Relaxed structures: BaSr4Ca4

In BaSr4Ca4, one Sr atom in 12 was replaced by K or La. All runs used one cell of 27 atoms, in which the atoms and the lattice relaxed.

K substituting for Sr in BaSr4Ca4 (I4/mmm), 1 in 12, relaxed in r2SCAN:
{"group": "Imm2", "cell": {"a": 12.542, "b": 17.74, "c": 12.511}, "sites": [["Ba", "2a", 0, 0, 0.9974], ["Ba", "4d", 0, 0.3333, 0.9997], ["Ca", "4c", 0.1665, 0.5, 0.1706], ["Ca", "4c", 0.1695, 0.5, 0.8305], ["Ca", "8e", 0.1694, 0.1664, 0.1691], ["Ca", "8e", 0.1718, 0.1684, 0.8319], ["K", "2a", 0, 0, 0.6698], ["Sr", "2a", 0, 0, 0.3258], ["Sr", "4c", 0.17, 0.5, 0.5008], ["Sr", "4d", 0, 0.3327, 0.3297], ["Sr", "4d", 0, 0.3335, 0.6706], ["Sr", "8e", 0.1713, 0.1666, 0.4999]]}

K substituting for Sr in BaSr4Ca4 (I4/mmm), 1 in 12, relaxed in PBEsol:
{"group": "Imm2", "cell": {"a": 12.226, "b": 17.228, "c": 12.2}, "sites": [["Ba", "2a", 0, 0, 0.0005], ["Ba", "4d", 0, 0.3333, 0.0004], ["Ca", "4c", 0.1657, 0.5, 0.8307], ["Ca", "4c", 0.1685, 0.5, 0.1691], ["Ca", "8e", 0.1687, 0.1665, 0.8317], ["Ca", "8e", 0.1707, 0.1682, 0.1672], ["K", "2a", 0, 0, 0.33], ["Sr", "2a", 0, 0, 0.6729], ["Sr", "4c", 0.1696, 0.5, 0.4993], ["Sr", "4d", 0, 0.3328, 0.67], ["Sr", "4d", 0, 0.3335, 0.3299], ["Sr", "8e", 0.1711, 0.1669, 0.5005]]}

K substituting for Sr in BaSr4Ca4 (I4/mmm), 1 in 12, relaxed in HSE06:
{"group": "Imm2", "cell": {"a": 12.666, "b": 17.673, "c": 12.641}, "sites": [["Ba", "2a", 0, 0, 0.0013], ["Ba", "4d", 0, 0.3332, 0.0003], ["Ca", "4c", 0.1666, 0.5, 0.8297], ["Ca", "4c", 0.1696, 0.5, 0.1694], ["Ca", "8e", 0.1692, 0.1665, 0.8308], ["Ca", "8e", 0.1714, 0.1681, 0.1683], ["K", "2a", 0, 0, 0.3303], ["Sr", "2a", 0, 0, 0.6735], ["Sr", "4c", 0.1699, 0.5, 0.4995], ["Sr", "4d", 0, 0.3328, 0.6704], ["Sr", "4d", 0, 0.3337, 0.3296], ["Sr", "8e", 0.1711, 0.1668, 0.5002]]}

La substituting for Sr in BaSr4Ca4 (I4/mmm), 1 in 12, relaxed in r2SCAN:
{"group": "Imm2", "cell": {"a": 12.405, "b": 17.664, "c": 12.442}, "sites": [["Ba", "2a", 0, 0, 0.0063], ["Ba", "4d", 0, 0.3332, 0.9988], ["Ca", "4c", 0.1684, 0.5, 0.1694], ["Ca", "4c", 0.1741, 0.5, 0.8301], ["Ca", "8e", 0.1666, 0.1649, 0.1721], ["Ca", "8e", 0.1696, 0.1662, 0.8305], ["La", "2a", 0, 0, 0.3275], ["Sr", "2a", 0, 0, 0.6676], ["Sr", "4c", 0.1705, 0.5, 0.5004], ["Sr", "4d", 0, 0.3329, 0.6698], ["Sr", "4d", 0, 0.3339, 0.3295], ["Sr", "8e", 0.1685, 0.1644, 0.4981]]}

La substituting for Sr in BaSr4Ca4 (I4/mmm), 1 in 12, relaxed in PBEsol:
{"group": "Imm2", "cell": {"a": 12.115, "b": 17.098, "c": 12.146}, "sites": [["Ba", "2a", 0, 0, 0.0062], ["Ba", "4d", 0, 0.3335, 0.9993], ["Ca", "4c", 0.1679, 0.5, 0.1689], ["Ca", "4c", 0.1744, 0.5, 0.8309], ["Ca", "8e", 0.1656, 0.1644, 0.1716], ["Ca", "8e", 0.1685, 0.1665, 0.8311], ["La", "2a", 0, 0, 0.327], ["Sr", "2a", 0, 0, 0.6674], ["Sr", "4c", 0.1701, 0.5, 0.4998], ["Sr", "4d", 0, 0.3331, 0.6698], ["Sr", "4d", 0, 0.3339, 0.3296], ["Sr", "8e", 0.168, 0.1643, 0.498]]}

La substituting for Sr in BaSr4Ca4 (I4/mmm), 1 in 12, relaxed in HSE06:
{"group": "Imm2", "cell": {"a": 12.508, "b": 17.613, "c": 12.555}, "sites": [["Ba", "2a", 0, 0, 0.0043], ["Ba", "4d", 0, 0.3324, 0.999], ["Ca", "4c", 0.168, 0.5, 0.1694], ["Ca", "4c", 0.1739, 0.5, 0.8307], ["Ca", "8e", 0.1664, 0.1644, 0.1724], ["Ca", "8e", 0.1703, 0.166, 0.8301], ["La", "2a", 0, 0, 0.3286], ["Sr", "2a", 0, 0, 0.6666], ["Sr", "4c", 0.1701, 0.5, 0.5004], ["Sr", "4d", 0, 0.3329, 0.6698], ["Sr", "4d", 0, 0.3336, 0.3297], ["Sr", "8e", 0.1683, 0.1645, 0.4981]]}
